Monoclinic Cu2SrCaMg2Si2N6 from first principles

This crystal was derived from LiCaMgSiN3 (C2/m) by replacing 50% of the Ca by Sr in an ordered pattern, then replacing Li by Cu.

How was it computed?
HSE06: hybrid DFT (VASP), gave the structure
r2SCAN: meta-GGA DFT (VASP), relaxed for itself
MACE-MPA-0+D3(BJ): machine-learned potential, relaxed for itself

Computing times, on virtual CPUs of a shared Intel Xeon server
Method | k-points | One run
HSE06 (VASP) | 3×3×3 | 5.6 min on 16 CPUs
r2SCAN (VASP) | 6×6×5 | 5.1 min on 8 CPUs
r2SCAN+rVV10 (VASP) | 6×6×5 | 10 min on 4 CPUs
HLE17 (VASP) | 6×6×5 | 65 min on 2 CPUs
DD-r2SCANH (VASP) | 3×3×3 | 3.7 min on 16 CPUs
MACE-MPA-0+D3(BJ) | n/a | 1 s on 1 CPU
One run is the wall time to compute the 14-atom cell from scratch, at fixed geometry with those k-points, plus any analysis of its bands, orbitals and charges, which differs between methods. One run of DD-r2SCANH (VASP) leaves out the run for its permittivity. Semilocal runs correct the energies, forces and stresses of HSE06 (VASP) for a coarse k-mesh, and a single run's time leaves them out.

A machine-learned potential finds that this structure, once disturbed, distorts and gains at least 6 meV per atom. The HSE06 k-mesh is coarse, which can put its gap about 0.05 eV off.

Where are the atoms?
The crystal is monoclinic (C2). Its primitive cell in fractional coordinates:
a, b, c = 5.696, 5.696, 6.069 Å; α, β, γ = 93.56°, 93.56°, 119.46°
Cu 0.2298 0.218 0.4102
Cu 0.782 0.7702 0.5898
N 0.3235 0.3106 0.1057
N 0.6894 0.6765 0.8943
N 0.883 0.593 0.3118
N 0.1233 0.4208 0.6945
N 0.407 0.117 0.6882
N 0.5792 0.8767 0.3055
Mg 0.7451 0.2549 0.5
Mg 0.2565 0.7435 0.5
Si 0.3726 0.3732 0.82
Si 0.6268 0.6274 0.18
Sr 0.8085 0.1915 0
Ca 0.1734 0.8266 0

What does the calculation predict?
Property | HSE06 | r2SCAN | MACE-MPA-0+D3(BJ)
Band gap (eV) | 2.92 | 1.91 | n/a
Formation energy (eV/atom) | −0.819 | −0.917 | −0.875
Volume per atom (Å³) | 12.16 | 12.16 | 12.02
Bulk modulus (GPa) | n/a | n/a | 121
Harmonic-mean electron mass (m_e) | 0.414 | 0.439 | n/a

In HSE06 the gap is indirect.

What is known of its stability?
At 0 K, MACE-MPA-0+D3(BJ) finds no imaginary vibration at the zone centre.